Crystal record: ScSbO3 (C2/m)

This crystal was modelled from ScBiO3 (C2/m) by replacing Bi by Sb.

We optimised the atoms and lattice with plane-wave r2SCAN in our DFT code, keeping the symmetry. For comparison we relaxed it with the hybrid HSE06 (our DFT code), PBEsol (our DFT code) and the machine-learned potential SevenNet-0+D3(BJ).

Computing times, on virtual CPUs of a shared AMD EPYC server
Method | k-points | One run
r2SCAN (our DFT code) | 7×7×4 | 57 s on 1 CPU
r2SCAN (VASP) | 7×7×4 | not given
PBEsol (our DFT code) | 7×7×4 | 27 s on 1 CPU
mBJ (VASP) | 7×7×4 | not given
HSE06 (our DFT code) | 7×7×4 | 59 s on 4 CPUs
DD-r2SCANH (our DFT code) | 4×4×2 | 73 s on 1 CPU
SevenNet-0+D3(BJ) | n/a | under 1 s on 1 CPU
One run is the wall time to compute the 10-atom cell from scratch, at fixed geometry with those k-points, plus any analysis of its bands, orbitals and charges, which differs between methods. One run of DD-r2SCANH (our DFT code) leaves out the run for its permittivity.

A machine-learned potential finds that this structure, once disturbed, distorts and gains at least 42 meV per atom. Spin-orbit coupling is left out of the properties listed below, though the crystal holds Sb.

Band gap (eV): r2SCAN gives 2.64, HSE06 gives 3.34, PBEsol gives 1.99
Formation energy (eV/atom): r2SCAN gives −2.523, HSE06 gives −2.398, PBEsol gives −2.403, SevenNet-0+D3(BJ) gives −2.488
Volume per atom (Å³): r2SCAN gives 14.06, HSE06 gives 14.14, PBEsol gives 13.66, SevenNet-0+D3(BJ) gives 13.56
Mean static permittivity: PBEsol gives 46.8
Harmonic-mean electron mass (m_e): r2SCAN gives 0.946, PBEsol gives 0.804
Harmonic-mean hole mass (m_e): r2SCAN gives 1.33, PBEsol gives 1.43
Long-wavelength refractive index: PBEsol gives 2.41

In r2SCAN the gap is indirect; the valence edge is mainly O p and Sb s. MN12-L in the program VASP has no result, as it failed a test of convergence.

At 0 K, PBEsol finds it unstable, with imaginary vibration at the zone centre (down to 113i cm⁻¹).

The crystal is monoclinic, C2/m (No. 12), with a = 10.621 Å, b = 4.021 Å, c = 6.665 Å, β = 99.0°. Its sites are O 4i (0.1577, 0, 0.005), 4i (0.3085, 0, 0.368), 4i (0.5666, 0, 0.196); Sc 4i (0.3670, 0, 0.091); Sb 4i (0.1225, 0, 0.323). Sc has 6 O at 2.04 to 2.21 Å; Sb has 4 O at 1.95 to 2.23 Å.